Relaxed structures: GeSi3O8

Shear strain was applied to GeSi3O8 between [010] and [001]. The strain is the decrease of the right angle between them, in hundredths of a radian. Indices refer to the conventional cell of the ordered crystal (Cmmm). On the tetragonal axes of the simpler crystal in which Si and Ge aren't told apart, [001] is of the type <001> and [010] is of the type <110>. Only the atoms relaxed in the strained cells.

GeSi3O8 (Cmmm), +1.12% shear strain between [010] and [001], relaxed in PBEsol (Quantum ESPRESSO):
{"group": "C2/m", "cell": {"a": 6.038, "b": 5.991, "c": 5.468, "beta": 90.64}, "sites": [["Ge", "2c", 0, 0, 0.5], ["O", "4i", 0.1856, 0.5, 0.5005], ["O", "4i", 0.1939, 0.5, 0.0005], ["O", "8j", 0.0004, 0.1983, 0.2384], ["Si", "2a", 0, 0, 0], ["Si", "4i", 0, 0.5, 0.2458]]}

GeSi3O8 (Cmmm), +2.25% shear strain between [010] and [001], relaxed in PBEsol (Quantum ESPRESSO):
{"group": "C2/m", "cell": {"a": 6.038, "b": 5.991, "c": 5.468, "beta": 91.29}, "sites": [["Ge", "2c", 0, 0, 0.5], ["O", "4i", 0.1856, 0.5, 0.501], ["O", "4i", 0.1939, 0.5, 0.0009], ["O", "8j", 0.0008, 0.1983, 0.2384], ["Si", "2a", 0, 0, 0], ["Si", "4i", 0.0001, 0.5, 0.2458]]}

GeSi3O8 (Cmmm), +3.38% shear strain between [010] and [001], relaxed in PBEsol (Quantum ESPRESSO):
{"group": "C2/m", "cell": {"a": 6.038, "b": 5.991, "c": 5.469, "beta": 91.94}, "sites": [["Ge", "2c", 0, 0, 0.5], ["O", "4i", 0.1856, 0.5, 0.5015], ["O", "4i", 0.194, 0.5, 0.0014], ["O", "8j", 0.0012, 0.1983, 0.2384], ["Si", "2a", 0, 0, 0], ["Si", "4i", 0.0001, 0.5, 0.2458]]}
